Relaxed structures: Sc2GeSe4

In Sc2GeSe4, one Se atom in 16 (site 1 of 4) was replaced by S, As or Br. All runs used one cell of 28 atoms, in which the atoms and the lattice relaxed.

Sc2GeSe4 (R3m), relaxed in r2SCAN+rVV10:
{"group": "R3m", "cell": {"a": 3.809, "c": 40.723}, "sites": [["Ge", "3a", 0, 0, 0.5668], ["Sc", "3a", 0, 0, 0.0033], ["Sc", "3a", 0, 0, 0.4238], ["Se", "3a", 0, 0, 0.1239], ["Se", "3a", 0, 0, 0.3024], ["Se", "3a", 0, 0, 0.7131], ["Se", "3a", 0, 0, 0.8668]]}

S substituting for Se (site 1 of 4) in Sc2GeSe4 (R3m), 1 in 16, relaxed in r2SCAN+rVV10:
{"group": "R3m", "cell": {"a": 7.601, "c": 40.556}, "sites": [["Ge", "3a", 0, 0, 0.5665], ["Ge", "9b", 0.0072, 0.5036, 0.5664], ["S", "3a", 0, 0, 0.8691], ["Sc", "3a", 0, 0, 0.0033], ["Sc", "3a", 0, 0, 0.4241], ["Sc", "9b", 0.0002, 0.5001, 0.003], ["Sc", "9b", 0.0003, 0.5001, 0.424], ["Se", "3a", 0, 0, 0.1242], ["Se", "3a", 0, 0, 0.3017], ["Se", "3a", 0, 0, 0.713], ["Se", "9b", 0.1668, 0.3337, 0.6353], ["Se", "9b", 0.1668, 0.3337, 0.4577], ["Se", "9b", 0.1668, 0.3337, 0.0464], ["Se", "9b", 0.167, 0.334, 0.1998]]}

S substituting for Se (site 1 of 4) in Sc2GeSe4 (R3m), 1 in 16, relaxed in rVV10:
{"group": "R3m", "cell": {"a": 7.714, "c": 40.371}, "sites": [["Ge", "3a", 0, 0, 0.5668], ["Ge", "9b", 0.0069, 0.5035, 0.5666], ["S", "3a", 0, 0, 0.8688], ["Sc", "3a", 0, 0, 0.0029], ["Sc", "3a", 0, 0, 0.4249], ["Sc", "9b", 0.0003, 0.5001, 0.0026], ["Sc", "9b", 0.0004, 0.5002, 0.4248], ["Se", "3a", 0, 0, 0.1254], ["Se", "3a", 0, 0, 0.3006], ["Se", "3a", 0, 0, 0.7129], ["Se", "9b", 0.1669, 0.3337, 0.4589], ["Se", "9b", 0.1669, 0.3338, 0.0464], ["Se", "9b", 0.1669, 0.3338, 0.6343], ["Se", "9b", 0.1671, 0.3341, 0.1991]]}

As substituting for Se (site 1 of 4) in Sc2GeSe4 (R3m), 1 in 16, relaxed in r2SCAN+rVV10:
{"group": "R3m", "cell": {"a": 7.628, "c": 39.738}, "sites": [["As", "3a", 0, 0, 0.1333], ["Ge", "3a", 0, 0, 0.4314], ["Ge", "9b", 0.1704, 0.3407, 0.7672], ["Sc", "3a", 0, 0, 0.5754], ["Sc", "3a", 0, 0, 0.9974], ["Sc", "9b", 0.1667, 0.3334, 0.909], ["Sc", "9b", 0.167, 0.3341, 0.3309], ["Se", "3a", 0, 0, 0.2872], ["Se", "3a", 0, 0, 0.6998], ["Se", "3a", 0, 0, 0.8748], ["Se", "9b", 0.0005, 0.5003, 0.2871], ["Se", "9b", 0.0008, 0.5004, 0.6995], ["Se", "9b", 0.0009, 0.5005, 0.8745], ["Se", "9b", 0.1669, 0.3339, 0.4654]]}

As substituting for Se (site 1 of 4) in Sc2GeSe4 (R3m), 1 in 16, relaxed in rVV10:
{"group": "R3m", "cell": {"a": 7.741, "c": 39.86}, "sites": [["As", "3a", 0, 0, 0.1343], ["Ge", "3a", 0, 0, 0.4314], ["Ge", "9b", 0.1702, 0.3403, 0.7674], ["Sc", "3a", 0, 0, 0.5748], ["Sc", "3a", 0, 0, 0.9974], ["Sc", "9b", 0, 0.5, 0.5752], ["Sc", "9b", 0.1671, 0.3341, 0.331], ["Se", "3a", 0, 0, 0.287], ["Se", "3a", 0, 0, 0.7001], ["Se", "3a", 0, 0, 0.8741], ["Se", "9b", 0.0006, 0.5003, 0.2869], ["Se", "9b", 0.0008, 0.5004, 0.6998], ["Se", "9b", 0.0011, 0.5006, 0.8737], ["Se", "9b", 0.1668, 0.3336, 0.4663]]}

Br substituting for Se (site 1 of 4) in Sc2GeSe4 (R3m), 1 in 16, relaxed in r2SCAN+rVV10:
{"group": "R3m", "cell": {"a": 7.66, "c": 39.717}, "sites": [["Br", "3a", 0, 0, 0.8661], ["Ge", "3a", 0, 0, 0.5711], ["Ge", "9b", 0.1738, 0.3476, 0.9045], ["Sc", "3a", 0, 0, 0.0026], ["Sc", "3a", 0, 0, 0.423], ["Sc", "9b", 0.0001, 0.5, 0.4229], ["Sc", "9b", 0.1673, 0.3346, 0.3354], ["Se", "3a", 0, 0, 0.1239], ["Se", "3a", 0, 0, 0.2971], ["Se", "3a", 0, 0, 0.7117], ["Se", "9b", 0.0002, 0.5001, 0.1239], ["Se", "9b", 0.005, 0.5025, 0.8701], ["Se", "9b", 0.1669, 0.3337, 0.6332], ["Se", "9b", 0.1674, 0.3347, 0.0449]]}

Br substituting for Se (site 1 of 4) in Sc2GeSe4 (R3m), 1 in 16, relaxed in rVV10:
{"group": "R3m", "cell": {"a": 7.77, "c": 39.855}, "sites": [["Br", "3a", 0, 0, 0.1348], ["Ge", "3a", 0, 0, 0.4296], ["Ge", "9b", 0.0145, 0.5072, 0.4295], ["Sc", "3a", 0, 0, 0.5762], ["Sc", "3a", 0, 0, 0.9974], ["Sc", "9b", 0.0001, 0.5, 0.5763], ["Sc", "9b", 0.0017, 0.5008, 0.9978], ["Se", "3a", 0, 0, 0.2879], ["Se", "3a", 0, 0, 0.7026], ["Se", "3a", 0, 0, 0.8752], ["Se", "9b", 0.0004, 0.5002, 0.7004], ["Se", "9b", 0.0012, 0.5006, 0.2881], ["Se", "9b", 0.1669, 0.3337, 0.2085], ["Se", "9b", 0.1688, 0.3376, 0.4648]]}
